Relaxed structures: InAl2B2As5

In InAl2B2As5, one Al atom in 6 (site 2 of 2) was replaced by Cd or Pb. All runs used one cell of 30 atoms, in which the atoms and the lattice relaxed.

InAl2B2As5 (Cm), relaxed in r2SCAN (our DFT code):
{"group": "Cm", "cell": {"a": 6.614, "b": 3.818, "c": 16.186, "beta": 97.82}, "sites": [["Al", "2a", 0.201, 0, 0.603], ["Al", "2a", 0.4947, 0.5, 0.9843], ["As", "2a", 0.0451, 0, 0.135], ["As", "2a", 0.1421, 0.5, 0.9265], ["As", "2a", 0.2521, 0, 0.7563], ["As", "2a", 0.3483, 0.5, 0.5449], ["As", "2a", 0.4585, 0, 0.3755], ["B", "2a", 0.099, 0.5, 0.7971], ["B", "2a", 0.3051, 0.5, 0.4154], ["In", "2a", 0.4041, 0, 0.2121]]}

InAl2B2As5 (started in Cm), relaxed in PBEsol (our DFT code) (doubtful: it relaxed to a cell whose proportions differ from the given one's by over 8%):
{"group": "R3m", "cell": {"a": 3.796, "c": 48.101}, "sites": [["Al", "3a", 0, 0, 0.2012], ["Al", "3a", 0, 0, 0.9946], ["As", "3a", 0, 0, 0.045], ["As", "3a", 0, 0, 0.2523], ["As", "3a", 0, 0, 0.4588], ["As", "3a", 0, 0, 0.6416], ["As", "3a", 0, 0, 0.8479], ["B", "3a", 0, 0, 0.5985], ["B", "3a", 0, 0, 0.8049], ["In", "3a", 0, 0, 0.4045]]}

InAl2B2As5 (started in Cm), relaxed in SOGGA (VASP):
{"group": "R3m", "cell": {"a": 3.782, "c": 48.11}, "sites": [["Al", "3a", 0, 0, 0.0053], ["Al", "3a", 0, 0, 0.7988], ["As", "3a", 0, 0, 0.1522], ["As", "3a", 0, 0, 0.3585], ["As", "3a", 0, 0, 0.5412], ["As", "3a", 0, 0, 0.7477], ["As", "3a", 0, 0, 0.955], ["B", "3a", 0, 0, 0.1953], ["B", "3a", 0, 0, 0.4016], ["In", "3a", 0, 0, 0.5953]]}

InAl2B2As5 (started in Cm), relaxed in r2SCAN+SOC (our DFT code):
{"group": "R3m", "cell": {"a": 3.818, "c": 48.079}, "sites": [["Al", "3a", 0, 0, 0.0052], ["Al", "3a", 0, 0, 0.799], ["As", "3a", 0, 0, 0.1517], ["As", "3a", 0, 0, 0.3578], ["As", "3a", 0, 0, 0.5415], ["As", "3a", 0, 0, 0.7479], ["As", "3a", 0, 0, 0.955], ["B", "3a", 0, 0, 0.1949], ["B", "3a", 0, 0, 0.401], ["In", "3a", 0, 0, 0.596]]}

InAl2B2As5 (Cm), relaxed in HSE06 (our DFT code):
{"group": "Cm", "cell": {"a": 6.592, "b": 3.806, "c": 16.177, "beta": 97.81}, "sites": [["Al", "2a", 0.2011, 0, 0.6032], ["Al", "2a", 0.4949, 0.5, 0.9851], ["As", "2a", 0.0451, 0, 0.1354], ["As", "2a", 0.142, 0.5, 0.9264], ["As", "2a", 0.2523, 0, 0.7569], ["As", "2a", 0.3482, 0.5, 0.5444], ["As", "2a", 0.4585, 0, 0.375], ["B", "2a", 0.0991, 0.5, 0.7974], ["B", "2a", 0.3052, 0.5, 0.4152], ["In", "2a", 0.4037, 0, 0.2111]]}

InAl2B2As5 (Cm), relaxed in LDA (CP2K):
{"group": "Cm", "cell": {"a": 6.533, "b": 3.772, "c": 16.041, "beta": 97.8}, "sites": [["Al", "2a", 0.2012, 0, 0.6036], ["Al", "2a", 0.4945, 0.5, 0.9836], ["As", "2a", 0.045, 0, 0.1349], ["As", "2a", 0.1417, 0.5, 0.9254], ["As", "2a", 0.2523, 0, 0.7568], ["As", "2a", 0.3482, 0.5, 0.5445], ["As", "2a", 0.4589, 0, 0.3767], ["B", "2a", 0.0986, 0.5, 0.7958], ["B", "2a", 0.305, 0.5, 0.415], ["In", "2a", 0.4046, 0, 0.2136]]}

Cd substituting for Al (site 2 of 2) in InAl2B2As5 (Cm), 1 in 6, relaxed in r2SCAN (our DFT code):
30
Lattice="5.7115 -3.2978 0 0 -6.5956 -0.0001 0 2.1986 -16.2519" pbc="T T T"
As 0 -4.391 -14.087
As 3.812 -4.399 -14.065
As 1.9 -1.101 -14.065
In 1.895 -5.491 -12.799
In 0 -2.208 -12.787
In 3.816 -2.193 -12.799
As 1.896 -5.491 -10.18
As 0 -2.208 -10.174
As 3.816 -2.194 -10.18
B 3.78 -6.58 -9.521
B 1.931 -3.282 -9.521
B 0 -0.031 -9.521
As 3.737 -6.555 -7.477
As 1.975 -3.257 -7.477
As 0 -0.081 -7.477
Al 3.808 -4.397 -6.461
Al 1.904 -1.1 -6.461
Cd 0 -4.396 -6.364
As 3.808 -4.398 -3.95
As 1.904 -1.1 -3.95
As 0 -4.398 -3.842
B 1.89 -5.487 -3.257
B 0 -2.219 -3.257
B 3.822 -2.189 -3.257
As 1.921 -5.504 -1.176
As 0 -2.185 -1.176
As 3.791 -2.206 -1.176
Al 0 0.012 -0.261
Al 3.818 -6.603 -0.246
Al 1.893 -3.305 -0.246

Cd substituting for Al (site 2 of 2) in InAl2B2As5 (Cm), 1 in 6, relaxed in PBEsol (our DFT code) (doubtful: it relaxed to a cell whose proportions differ from the given one's by over 8%):
30
Lattice="5.6689 -3.2725 0.0002 0 -6.5451 0.0003 0 2.1827 -16.2541" pbc="T T T"
As 0 -4.356 -14.089
As 3.785 -4.366 -14.062
As 1.884 -1.094 -14.062
In 1.879 -5.448 -12.777
In 0 -2.194 -12.762
In 3.79 -2.175 -12.777
As 1.882 -5.449 -10.165
As 0 -2.19 -10.158
As 3.787 -2.176 -10.165
B 3.757 -6.532 -9.529
B 1.912 -3.259 -9.529
B 0 -0.024 -9.529
As 3.718 -6.511 -7.488
As 1.95 -3.238 -7.489
As 0 -0.068 -7.489
Al 3.78 -4.363 -6.457
Al 1.889 -1.091 -6.457
Cd 0 -4.362 -6.354
As 3.78 -4.363 -3.947
As 1.889 -1.091 -3.947
As 0 -4.364 -3.844
B 1.88 -5.447 -3.273
B 0 -2.197 -3.272
B 3.789 -2.174 -3.273
As 1.909 -5.461 -1.2
As 0 -2.166 -1.2
As 3.759 -2.189 -1.2
Al 0 0.016 -0.26
Al 3.792 -6.552 -0.24
Al 1.877 -3.279 -0.24

Cd substituting for Al (site 2 of 2) in InAl2B2As5 (Cm), 1 in 6, relaxed in SOGGA (VASP):
30
Lattice="5.6433 -3.2579 0 0 -6.5157 0 0 2.1722 -16.2702" pbc="T T T"
As 0 -4.335 -14.105
As 3.769 -4.346 -14.075
As 1.875 -1.088 -14.075
In 1.869 -5.421 -12.78
In 0 -2.184 -12.764
In 3.774 -2.163 -12.78
As 1.873 -5.424 -10.174
As 0 -2.181 -10.166
As 3.77 -2.166 -10.174
B 3.741 -6.504 -9.546
B 1.902 -3.246 -9.546
B 0 -0.022 -9.546
As 3.702 -6.483 -7.503
As 1.941 -3.225 -7.503
As 0 -0.068 -7.504
Al 3.763 -4.345 -6.455
Al 1.88 -1.087 -6.455
Cd 0 -4.344 -6.35
As 3.763 -4.345 -3.949
As 1.881 -1.087 -3.949
As 0 -4.346 -3.845
B 1.874 -5.424 -3.283
B 0 -2.186 -3.282
B 3.769 -2.166 -3.283
As 1.903 -5.438 -1.209
As 0 -2.156 -1.208
As 3.74 -2.18 -1.209
Al 0 0.017 -0.257
Al 3.777 -6.525 -0.234
Al 1.867 -3.267 -0.234

Cd substituting for Al (site 2 of 2) in InAl2B2As5 (Cm), 1 in 6, relaxed in r2SCAN+SOC (our DFT code):
30
Lattice="5.7116 -3.2972 0.0002 0 -6.5945 0.0003 0 2.1992 -16.2445" pbc="T T T"
As 0 -4.391 -14.079
As 3.812 -4.399 -14.056
As 1.899 -1.101 -14.057
In 1.895 -5.49 -12.793
In 0 -2.208 -12.781
In 3.816 -2.193 -12.793
As 1.896 -5.49 -10.175
As 0 -2.206 -10.169
As 3.816 -2.192 -10.175
B 3.781 -6.578 -9.517
B 1.931 -3.281 -9.518
B 0 -0.029 -9.518
As 3.738 -6.554 -7.474
As 1.974 -3.257 -7.474
As 0 -0.079 -7.474
Al 3.808 -4.396 -6.46
Al 1.903 -1.099 -6.46
Cd 0 -4.395 -6.361
As 3.808 -4.396 -3.949
As 1.904 -1.099 -3.949
As 0 -4.397 -3.84
B 1.89 -5.485 -3.256
B 0 -2.218 -3.255
B 3.822 -2.188 -3.256
As 1.921 -5.502 -1.175
As 0 -2.183 -1.175
As 3.791 -2.205 -1.175
Al 0 0.013 -0.26
Al 3.818 -6.6 -0.244
Al 1.893 -3.303 -0.244

Cd substituting for Al (site 2 of 2) in InAl2B2As5 (Cm), 1 in 6, relaxed in HSE06 (our DFT code):
30
Lattice="5.6913 -3.2864 0.0002 0 -6.5729 0.0004 0 2.1921 -16.263" pbc="T T T"
As 0 -4.375 -14.092
As 3.799 -4.383 -14.071
As 1.892 -1.096 -14.071
In 1.889 -5.471 -12.802
In 0 -2.2 -12.79
In 3.803 -2.185 -12.802
As 1.889 -5.471 -10.184
As 0 -2.198 -10.178
As 3.802 -2.184 -10.184
B 3.769 -6.557 -9.535
B 1.922 -3.271 -9.535
B 0 -0.026 -9.535
As 3.725 -6.533 -7.491
As 1.966 -3.246 -7.492
As 0 -0.078 -7.492
Al 3.794 -4.382 -6.46
Al 1.897 -1.095 -6.46
Cd 0 -4.381 -6.36
As 3.794 -4.382 -3.945
As 1.897 -1.096 -3.945
As 0 -4.383 -3.839
B 1.886 -5.47 -3.262
B 0 -2.208 -3.262
B 3.805 -2.183 -3.262
As 1.915 -5.486 -1.184
As 0 -2.177 -1.185
As 3.776 -2.199 -1.185
Al 0 0.012 -0.258
Al 3.806 -6.58 -0.243
Al 1.886 -3.294 -0.243

Cd substituting for Al (site 2 of 2) in InAl2B2As5 (Cm), 1 in 6, relaxed in LDA (CP2K):
30
Lattice="5.6354 -3.2536 0.0001 0 -6.5072 0.0002 0 2.1696 -16.1143" pbc="T T T"
As 0 -4.331 -13.973
As 3.763 -4.34 -13.945
As 1.873 -1.087 -13.945
In 1.868 -5.416 -12.67
In 0 -2.181 -12.655
In 3.768 -2.162 -12.67
As 1.871 -5.417 -10.075
As 0 -2.178 -10.068
As 3.765 -2.164 -10.075
B 3.733 -6.493 -9.444
B 1.902 -3.24 -9.445
B 0 -0.025 -9.445
As 3.687 -6.468 -7.416
As 1.948 -3.214 -7.416
As 0 -0.078 -7.417
Al 3.758 -4.338 -6.4
Al 1.878 -1.085 -6.4
Cd 0 -4.337 -6.308
As 3.757 -4.338 -3.915
As 1.878 -1.085 -3.915
As 0 -4.339 -3.81
B 1.869 -5.415 -3.245
B 0 -2.185 -3.245
B 3.766 -2.162 -3.245
As 1.898 -5.43 -1.184
As 0 -2.154 -1.184
As 3.738 -2.176 -1.184
Al 0 0.014 -0.267
Al 3.769 -6.514 -0.246
Al 1.866 -3.261 -0.246

Pb substituting for Al (site 2 of 2) in InAl2B2As5 (Cm), 1 in 6, relaxed in r2SCAN (our DFT code):
30
Lattice="5.7789 -3.339 -0.0054 0 -6.6779 -0.0108 0 2.1994 -16.1893" pbc="T T T"
As 0 -4.474 -14.039
As 3.858 -4.477 -14.001
As 1.921 -1.138 -13.995
In 1.915 -5.582 -12.818
In 0 -2.271 -12.802
In 3.864 -2.243 -12.812
As 1.917 -5.579 -10.183
As 0 -2.257 -10.174
As 3.862 -2.24 -10.178
B 3.836 -6.685 -9.558
B 1.943 -3.346 -9.552
B 0 -0.044 -9.557
As 3.707 -6.611 -7.488
As 2.072 -3.272 -7.483
As 0 -0.208 -7.495
Pb 0 -4.491 -6.367
Al 3.853 -4.471 -6.417
Al 1.926 -1.132 -6.411
As 3.855 -4.444 -3.916
As 1.924 -1.105 -3.91
As 0 -4.433 -3.682
B 1.948 -5.561 -3.223
B 0 -2.201 -3.217
B 3.831 -2.222 -3.218
As 1.948 -5.57 -1.151
As 0 -2.208 -1.144
As 3.831 -2.231 -1.146
Al 3.865 -6.685 -0.225
Al 1.913 -3.346 -0.219
Al 0 0.016 -0.242

Pb substituting for Al (site 2 of 2) in InAl2B2As5 (Cm), 1 in 6, relaxed in PBEsol (our DFT code) (doubtful: it relaxed to a cell whose proportions differ from the given one's by over 8%):
30
Lattice="5.7361 -3.311 -0.0041 0 -6.6221 -0.0083 0 2.1872 -16.1925" pbc="T T T"
As 0 -4.435 -14.04
As 3.831 -4.436 -13.997
As 1.905 -1.125 -13.993
In 1.901 -5.528 -12.795
In 0 -2.252 -12.78
In 3.835 -2.217 -12.791
As 1.902 -5.526 -10.171
As 0 -2.234 -10.161
As 3.834 -2.215 -10.167
B 3.815 -6.63 -9.565
B 1.921 -3.319 -9.561
B 0 -0.026 -9.567
As 3.683 -6.556 -7.503
As 2.053 -3.244 -7.499
As 0 -0.195 -7.512
Pb 0 -4.447 -6.358
Al 3.825 -4.429 -6.401
Al 1.911 -1.118 -6.397
As 3.826 -4.406 -3.903
As 1.91 -1.095 -3.899
As 0 -4.399 -3.68
B 1.936 -5.518 -3.236
B 0 -2.176 -3.232
B 3.8 -2.207 -3.232
As 1.935 -5.523 -1.171
As 0 -2.191 -1.166
As 3.801 -2.212 -1.167
Al 3.839 -6.63 -0.216
Al 1.897 -3.319 -0.212
Al 0 0.018 -0.242

Pb substituting for Al (site 2 of 2) in InAl2B2As5 (Cm), 1 in 6, relaxed in SOGGA (VASP):
30
Lattice="5.7131 -3.2923 -0.0075 0 -6.5846 -0.0151 0 2.1583 -16.1844" pbc="T T T"
As 0 -4.424 -14.04
As 3.817 -4.423 -13.999
As 1.896 -1.131 -13.991
In 1.895 -5.509 -12.778
In 0 -2.252 -12.76
In 3.818 -2.216 -12.77
As 1.895 -5.505 -10.163
As 3.818 -2.213 -10.155
As 0 -2.232 -10.15
B 3.8 -6.603 -9.569
B 1.913 -3.311 -9.562
B 0 -0.037 -9.567
As 3.668 -6.53 -7.506
As 2.045 -3.238 -7.499
As 0 -0.207 -7.512
Pb 0 -4.436 -6.353
Al 3.81 -4.415 -6.392
Al 1.903 -1.123 -6.385
As 3.812 -4.38 -3.907
As 1.901 -1.088 -3.9
As 0 -4.373 -3.68
B 1.931 -5.487 -3.258
B 3.783 -2.194 -3.251
B 0 -2.158 -3.25
As 1.928 -5.494 -1.19
As 0 -2.18 -1.182
As 3.785 -2.202 -1.183
Al 3.825 -6.594 -0.227
Al 1.888 -3.302 -0.219
Al 0 0.019 -0.245

Pb substituting for Al (site 2 of 2) in InAl2B2As5 (Cm), 1 in 6, relaxed in r2SCAN+SOC (our DFT code):
30
Lattice="5.7789 -3.3389 -0.0049 0 -6.6777 -0.0098 0 2.2018 -16.1693" pbc="T T T"
As 0 -4.472 -14.018
As 3.858 -4.475 -13.982
As 1.921 -1.136 -13.977
In 1.916 -5.58 -12.799
In 0 -2.268 -12.784
In 3.863 -2.241 -12.794
As 1.916 -5.577 -10.166
As 0 -2.255 -10.157
As 3.863 -2.238 -10.161
B 3.837 -6.683 -9.544
B 1.941 -3.345 -9.539
B 0 -0.041 -9.543
As 3.709 -6.61 -7.474
As 2.07 -3.271 -7.469
As 0 -0.202 -7.48
Pb 0 -4.487 -6.362
Al 3.852 -4.469 -6.405
Al 1.927 -1.13 -6.4
As 3.854 -4.444 -3.91
As 1.924 -1.105 -3.905
As 0 -4.435 -3.685
B 1.949 -5.562 -3.224
B 0 -2.2 -3.218
B 3.83 -2.223 -3.219
As 1.946 -5.569 -1.151
As 0 -2.209 -1.145
As 3.833 -2.231 -1.146
Al 3.865 -6.684 -0.226
Al 1.914 -3.345 -0.221
Al 0 0.015 -0.243

Pb substituting for Al (site 2 of 2) in InAl2B2As5 (Cm), 1 in 6, relaxed in HSE06 (VASP):
30
Lattice="5.7571 -3.3276 -0.0041 0 -6.6551 -0.0081 0 2.1983 -16.1425" pbc="T T T"
As 0 -4.456 -13.988
As 3.843 -4.458 -13.955
As 1.914 -1.131 -13.951
In 1.91 -5.561 -12.77
In 0 -2.259 -12.756
In 3.847 -2.234 -12.766
As 1.91 -5.555 -10.139
As 0 -2.243 -10.131
As 3.847 -2.227 -10.135
B 3.827 -6.661 -9.528
B 1.93 -3.334 -9.524
B 0 -0.034 -9.53
As 3.702 -6.591 -7.46
As 2.055 -3.263 -7.456
As 0 -0.19 -7.469
Al 3.839 -4.452 -6.387
Al 1.919 -1.125 -6.383
Pb 0 -4.471 -6.348
As 3.841 -4.426 -3.896
As 1.917 -1.099 -3.892
As 0 -4.417 -3.685
B 1.943 -5.545 -3.227
B 0 -2.185 -3.222
B 3.814 -2.217 -3.223
As 1.938 -5.549 -1.157
As 0 -2.2 -1.151
As 3.819 -2.221 -1.153
Al 3.85 -6.66 -0.226
Al 1.907 -3.333 -0.222
Al 0 0.016 -0.242

Pb substituting for Al (site 2 of 2) in InAl2B2As5 (Cm), 1 in 6, relaxed in LDA (CP2K):
30
Lattice="5.7043 -3.2915 -0.0062 0 -6.5831 -0.0125 0 2.1638 -15.9873" pbc="T T T"
As 0 -4.417 -13.86
As 3.809 -4.416 -13.828
As 1.895 -1.124 -13.822
In 1.894 -5.506 -12.636
In 0 -2.242 -12.622
In 3.81 -2.214 -12.63
As 1.892 -5.5 -10.032
As 0 -2.225 -10.021
As 3.812 -2.209 -10.026
B 3.799 -6.599 -9.439
B 1.905 -3.307 -9.433
B 0 -0.028 -9.436
As 3.676 -6.53 -7.387
As 2.028 -3.238 -7.38
As 0 -0.185 -7.391
Pb 0 -4.427 -6.304
Al 3.803 -4.409 -6.317
Al 1.901 -1.118 -6.31
As 3.805 -4.381 -3.86
As 1.9 -1.089 -3.854
As 0 -4.374 -3.674
B 1.928 -5.488 -3.216
B 0 -2.16 -3.209
B 3.777 -2.197 -3.209
As 1.917 -5.491 -1.162
As 0 -2.184 -1.156
As 3.787 -2.199 -1.156
Al 3.814 -6.59 -0.234
Al 1.891 -3.299 -0.228
Al 0 0.011 -0.247
